Ta3VSn4 (Amm2)

This crystal was derived from VSn (I4/mmm) by replacing 75% of the V by Ta in an ordered pattern.

Structure relaxed by r2SCAN in a DFT program. Relaxed separately: PBEsol and the machine-learned potential PET-OMat-S.

Computing times, on virtual CPUs of a shared Intel Xeon server
Method | k-points | One run
r2SCAN | 9×9×9 | 3.6 min on 2 CPUs
PBEsol | 9×9×9 | 5.8 min on 1 CPU
r2SCAN+SOC | 9×9×9 | 4.7 min on 4 CPUs
PET-OMat-S | n/a | under 1 s on 1 CPU
One run is the wall time to compute the 8-atom cell from scratch, at fixed geometry with those k-points, plus any analysis of its bands, orbitals and charges, which differs between methods.

The density of states is a broadened average over interpolated bands, and can be 20% or more from the value at the Fermi level itself.

{"space_group": "Amm2 (No. 38)", "abc_angstrom": [4.797, 4.799, 15.067], "angles": [90, 90, 90], "sites": [["Ta", "2b", 0.5, 0, 0.7052], ["Ta", "2a", 0, 0, 0.2053], ["V", "2b", 0.5, 0, 0.2922], ["Ta", "2a", 0, 0, 0.8002], ["Sn", "2b", 0.5, 0, 0.9034], ["Sn", "2a", 0, 0, 0.4033], ["Sn", "2b", 0.5, 0, 0.0954], ["Sn", "2a", 0, 0, 0.595]]}

Property | r2SCAN | PBEsol | PET-OMat-S
Formation energy (eV/atom) | 0.069 | 0.034 | 0.065
Volume per atom (Å³) | 21.68 | 21.28 | 22.20
Bulk modulus (GPa) | n/a | 109 | 93
Density of states within 0.4 eV of E_F (states/eV per atom) | 0.70 | 0.76 | n/a
Shear modulus (GPa) | n/a | 42 | 32
Debye temperature from elasticity (K) | n/a | 243 | 214

It has no band gap in r2SCAN, and the states at the Fermi level are mainly Ta d and V d.

At 0 K, r2SCAN finds no imaginary vibration at the zone centre. In r2SCAN it is unstable against its elements.